Relaxed structures: Ca3Ga4Al2

In Ca3Ga4Al2, every Ga atom was replaced by In or Tl. Each began in the structure of Ca3Ga4Al2, and the atoms and the lattice relaxed within its symmetry.

Ca3Ga4Al2 (C2/m), relaxed in PBEsol (VASP):
{"group": "C2/m", "cell": {"a": 10.849, "b": 4.392, "c": 8.565, "beta": 108.54}, "sites": [["Al", "4i", 0.1638, 0.5, 0.325], ["Ca", "2a", 0, 0, 0], ["Ca", "4i", 0.1338, 0.5, 0.6849], ["Ga", "4i", 0.09, 0, 0.4231], ["Ga", "4i", 0.2243, 0.5, 0.0587]]}

Ca3Ga4Al2 (C2/m), relaxed in SOGGA11 (VASP):
{"group": "C2/m", "cell": {"a": 11.39, "b": 4.465, "c": 8.928, "beta": 105.75}, "sites": [["Al", "4i", 0.1723, 0.5, 0.3307], ["Ca", "2a", 0, 0, 0], ["Ca", "4i", 0.1248, 0.5, 0.6925], ["Ga", "4i", 0.0983, 0, 0.4347], ["Ga", "4i", 0.2217, 0.5, 0.0567]]}

Ca3Ga4Al2 (C2/m), relaxed in MS-PBEl (VASP):
{"group": "C2/m", "cell": {"a": 11.111, "b": 4.453, "c": 8.718, "beta": 107.47}, "sites": [["Al", "4i", 0.1689, 0.5, 0.3292], ["Ca", "2a", 0, 0, 0], ["Ca", "4i", 0.1286, 0.5, 0.6875], ["Ga", "4i", 0.0937, 0, 0.423], ["Ga", "4i", 0.2199, 0.5, 0.0571]]}

Ca3In4Al2 (C2/m), unstable to distortion according to a learned potential, relaxed in r2SCAN (VASP) (doubtful: this method may have relaxed the cell to another structure than the given one):
{"group": "C2/m", "cell": {"a": 11.385, "b": 4.781, "c": 9.201, "beta": 110.49}, "sites": [["Al", "4i", 0.152, 0.5, 0.3141], ["Ca", "2a", 0, 0, 0], ["Ca", "4i", 0.1446, 0.5, 0.678], ["In", "4i", 0.0934, 0, 0.4204], ["In", "4i", 0.2103, 0.5, 0.0519]]}

Ca3Tl4Al2 (C2/m), relaxed in MS-PBEl (VASP):
{"group": "C2/m", "cell": {"a": 11.602, "b": 4.903, "c": 9.371, "beta": 114.86}, "sites": [["Al", "4i", 0.1171, 0.5, 0.2823], ["Ca", "2a", 0, 0, 0], ["Ca", "4i", 0.1594, 0.5, 0.6763], ["Tl", "4i", 0.0984, 0, 0.4252], ["Tl", "4i", 0.182, 0.5, 0.0242]]}
